SnGeSe2Te2 (P1)

This crystal was built from GeSeTe (I212121; itself made from GeSe2 by substitution) by replacing 50% of the Ge by Sn in an ordered pattern.

Method
We optimised the atoms and lattice with plane-wave PBEsol in GPAW. We then ran G0W0@r2SCAN (VASP) on the result. For comparison we relaxed it with the machine-learned potential PET-MAD-S 1.6.

Computing times, on virtual CPUs of a shared AMD EPYC server
Method | k-points | One run
PBEsol (GPAW) | 5×5×5 | 4.1 min on 2 CPUs
revTPSS (VASP) | 5×5×5 | not given
HSEsol (VASP) | 3×3×3 | not given
HSE06 (VASP) | 3×3×3 | not given
G0W0@r2SCAN (VASP) | 4×4×4 | not given
evGW0@PBEsol (VASP) | 2×2×2 | not given
PET-MAD-S 1.6 | n/a | under 1 s on 1 CPU
One run is the wall time to compute the 6-atom cell from scratch, at fixed geometry with those k-points, plus any analysis of its bands, orbitals and charges, which differs between methods.

The G0W0@r2SCAN gap is rough, as its basis and k-mesh aren't fully converged. Spin-orbit coupling is left out of the properties listed below, though the crystal holds Te. Optical values are for the mean permittivity over polarisations, from direct transitions, broadened by 0.1 eV or more, and lack excitons, local fields and phonons. They have a k-mesh of their own (8×8×8), which can leave them a few per cent off. For G0W0@r2SCAN they come from the transitions of PBEsol, all moved by the difference between the direct gaps, which can jump by a few tenths of an eV where that gap changes its k-point or its bands. The onset of absorption is not the band gap. In tests on known crystals, it was typically 23% too low in PBEsol and 8% too low in r2SCAN.

Structure
data_SnGeSe2Te2
_symmetry_space_group_name_H-M 'P1'
_symmetry_Int_Tables_number 1
_cell_length_a 5.847
_cell_length_b 6.093
_cell_length_c 6.749
_cell_angle_alpha 116.21
_cell_angle_beta 114.79
_cell_angle_gamma 91.25
loop_
_atom_site_label
_atom_site_fract_x
_atom_site_fract_y
_atom_site_fract_z
Sn1 0.124 0.3745 0.7463
Ge1 0.3791 0.1313 0.2596
Se1 0.7208 0.9993 0.4956
Se2 0.2747 0.5013 0.495
Te1 0.5407 0.2227 0.994
Te2 0.9607 0.7709 0.0095

Properties
Band gap (eV): PBEsol gives 0.34, G0W0@r2SCAN gives 1.15
Formation energy (eV/atom): PBEsol gives −0.120, PET-MAD-S 1.6 gives −0.226
Volume per atom (Å³): PBEsol gives 31.57, PET-MAD-S 1.6 gives 33.29
Onset of strong absorption (10 per μm), in eV: PBEsol gives 1.27, G0W0@r2SCAN gives 2.02

In PBEsol the gap is indirect; the valence edge is mainly Te p and Se p; the conduction edge is mainly Te p and Sn s. The self-consistent evGW0@PBEsol in the program VASP gives a band gap of 0.94 eV. Local-orbital PBEsol+D3 in the program SIESTA has no result, as its relaxation didn't settle in 14 steps.

Stability
At 0 K, PET-MAD-S 1.6 finds no imaginary vibration in a supercell of 48 atoms.